Relaxed structures: CaCdC2O6

In CaCdC2O6, every Cd atom was replaced by Mg, Mn, Zn or Pb. Each began in the structure of CaCdC2O6, and the atoms and the lattice relaxed within its symmetry.

CaMnC2O6 (R-3), spin-polarized, relaxed in PBEsol (VASP):
{"group": "R-3", "cell": {"a": 4.878, "c": 16.114}, "sites": [["C", "6c", 0, 0, 0.245], ["Ca", "3a", 0, 0, 0], ["Mn", "3b", 0, 0, 0.5], ["O", "18f", 0.0224, 0.276, 0.2458]]}

CaPbC2O6 (R-3), held on the lattice of CaCdC2O6, relaxed in PBEsol (VASP):
{"group": "R-3", "cell": {"a": 4.987, "c": 16.488}, "sites": [["C", "6c", 0, 0, 0.2513], ["Ca", "3a", 0, 0, 0], ["O", "18f", 0.0439, 0.7674, 0.7492], ["Pb", "3b", 0, 0, 0.5]]}
